Relaxed structures: SiC

In SiC, one Si atom in 16 (site 2 of 2) was replaced by In or Sb. All runs used one cell of 32 atoms, in which the atoms and the lattice relaxed.

In substituting for Si (site 2 of 2) in SiC (P63mc), 1 in 16, relaxed in PBEsol (GPAW):
{"group": "P3m1", "cell": {"a": 6.215, "c": 10.246}, "sites": [["C", "1a", 0, 0, 0.524], ["C", "1a", 0, 0, 0.9995], ["C", "1b", "1/3", "2/3", 0.2482], ["C", "1c", "2/3", "1/3", 0.7497], ["C", "3d", 0.0004, 0.5002, 0.4995], ["C", "3d", 0.0011, 0.5006, 0.9965], ["C", "3d", 0.1683, 0.3365, 0.7525], ["C", "3d", 0.365, 0.1825, 0.2408], ["In", "1a", 0, 0, 0.3189], ["Si", "1a", 0, 0, 0.8113], ["Si", "1b", "1/3", "2/3", 0.0599], ["Si", "1c", "2/3", "1/3", 0.5622], ["Si", "3d", 0.0005, 0.5003, 0.3123], ["Si", "3d", 0.0009, 0.5005, 0.8122], ["Si", "3d", 0.1676, 0.3351, 0.567], ["Si", "3d", 0.3379, 0.169, 0.0586]]}

Sb substituting for Si (site 2 of 2) in SiC (P63mc), 1 in 16, relaxed in PBEsol (GPAW):
{"group": "P3m1", "cell": {"a": 6.234, "c": 10.172}, "sites": [["C", "1a", 0, 0, 0.0012], ["C", "1a", 0, 0, 0.5173], ["C", "1b", "1/3", "2/3", 0.2489], ["C", "1c", "2/3", "1/3", 0.7502], ["C", "3d", 0.001, 0.5005, 0.9979], ["C", "3d", 0.1674, 0.3348, 0.752], ["C", "3d", 0.3577, 0.1788, 0.2441], ["C", "3d", 0.5002, 0.0004, 0.4998], ["Sb", "1a", 0, 0, 0.314], ["Si", "1a", 0, 0, 0.8123], ["Si", "1b", "1/3", "2/3", 0.0601], ["Si", "1c", "2/3", "1/3", 0.5627], ["Si", "3d", 0.0001, 0.5, 0.8119], ["Si", "3d", 0.002, 0.501, 0.3127], ["Si", "3d", 0.1693, 0.3386, 0.5663], ["Si", "3d", 0.3379, 0.169, 0.057]]}
